Relaxed structures: ZrTiO4

Biaxial strain was applied to ZrTiO4 in the (001) plane. Positive strain is tensile. Indices refer to the conventional cell of the ordered crystal (Cm). On the tetragonal axes of the simpler crystal in which Ti and Zr aren't told apart, (001) is of the type {110}. The atoms and the rest of the lattice relaxed, so that the only stress is the imposed one.

ZrTiO4 (Cm), relaxed in PBEsol (VASP):
{"group": "Cm", "cell": {"a": 12.656, "b": 3.894, "c": 9.008, "beta": 134.5}, "sites": [["O", "2a", 0.0057, 0.5, 0.6535], ["O", "2a", 0.1332, 0, 0.3108], ["O", "2a", 0.16, 0, 0.6588], ["O", "2a", 0.178, 0, 0.0312], ["O", "2a", 0.3271, 0.5, 0.9737], ["O", "2a", 0.3374, 0.5, 0.6648], ["O", "2a", 0.3597, 0.5, 0.3602], ["O", "2a", 0.4975, 0, 0.348], ["Ti", "2a", 0.207, 0.5, 0.6814], ["Ti", "2a", 0.4683, 0.5, 0.2554], ["Zr", "2a", 0.0314, 0, 0.7369], ["Zr", "2a", 0.2947, 0, 0.3253]]}

ZrTiO4 (Cm), +1% biaxial strain in the (001) plane, relaxed in PBEsol (VASP):
{"group": "Cm", "cell": {"a": 12.746, "b": 3.933, "c": 9.007, "beta": 134.8}, "sites": [["O", "2a", 0.0001, 0.5, 0.3513], ["O", "2a", 0.1426, 0, 0.6436], ["O", "2a", 0.1626, 0, 0.9956], ["O", "2a", 0.1702, 0, 0.32], ["O", "2a", 0.3208, 0.5, 0.6668], ["O", "2a", 0.3429, 0.5, 0.3419], ["O", "2a", 0.3647, 0.5, 0.0395], ["O", "2a", 0.4971, 0, 0.6461], ["Ti", "2a", 0.025, 0, 0.3137], ["Ti", "2a", 0.2924, 0, 0.2702], ["Zr", "2a", 0.2064, 0.5, 0.7323], ["Zr", "2a", 0.4752, 0.5, 0.679]]}

ZrTiO4 (Cm), +2% biaxial strain in the (001) plane, relaxed in PBEsol (VASP):
{"group": "Cm", "cell": {"a": 12.634, "b": 3.972, "c": 9.005, "beta": 134.21}, "sites": [["O", "2a", 0.0001, 0.5, 0.6507], ["O", "2a", 0.1454, 0, 0.6469], ["O", "2a", 0.162, 0, 0.0009], ["O", "2a", 0.1679, 0, 0.3211], ["O", "2a", 0.3191, 0.5, 0.6573], ["O", "2a", 0.3461, 0.5, 0.3444], ["O", "2a", 0.363, 0.5, 0.0346], ["O", "2a", 0.4976, 0, 0.3497], ["Ti", "2a", 0.0179, 0, 0.3081], ["Ti", "2a", 0.2917, 0, 0.273], ["Zr", "2a", 0.2074, 0.5, 0.7284], ["Zr", "2a", 0.4819, 0.5, 0.6847]]}

ZrTiO4 (Cm), +3% biaxial strain in the (001) plane, relaxed in PBEsol (VASP):
{"group": "Cm", "cell": {"a": 12.52, "b": 4.011, "c": 9.005, "beta": 133.63}, "sites": [["O", "2a", 0.003, 0.5, 0.6553], ["O", "2a", 0.1484, 0, 0.6509], ["O", "2a", 0.1613, 0, 0.0059], ["O", "2a", 0.1659, 0, 0.3225], ["O", "2a", 0.3175, 0.5, 0.6482], ["O", "2a", 0.3494, 0.5, 0.3464], ["O", "2a", 0.3613, 0.5, 0.0296], ["O", "2a", 0.4953, 0, 0.3481], ["Ti", "2a", 0.0101, 0, 0.3017], ["Ti", "2a", 0.291, 0, 0.276], ["Zr", "2a", 0.2079, 0.5, 0.7239], ["Zr", "2a", 0.4888, 0.5, 0.6915]]}

ZrTiO4 (Cm), +3% biaxial strain in the (001) plane, other dimensions held, relaxed in PBEsol (VASP):
{"group": "Cm", "cell": {"a": 12.848, "b": 4.011, "c": 9.14, "beta": 134.51}, "sites": [["O", "2a", 0.0009, 0.5, 0.3504], ["O", "2a", 0.0031, 0.5, 0.6514], ["O", "2a", 0.1472, 0, 0.6494], ["O", "2a", 0.1588, 0, 0.3161], ["O", "2a", 0.166, 0, 0.0159], ["O", "2a", 0.3318, 0.5, 0.6656], ["O", "2a", 0.3486, 0.5, 0.3504], ["O", "2a", 0.3524, 0.5, 0.0193], ["Ti", "2a", 0.0017, 0, 0.2889], ["Ti", "2a", 0.2876, 0, 0.285], ["Zr", "2a", 0.2042, 0.5, 0.7063], ["Zr", "2a", 0.4976, 0.5, 0.7012]]}
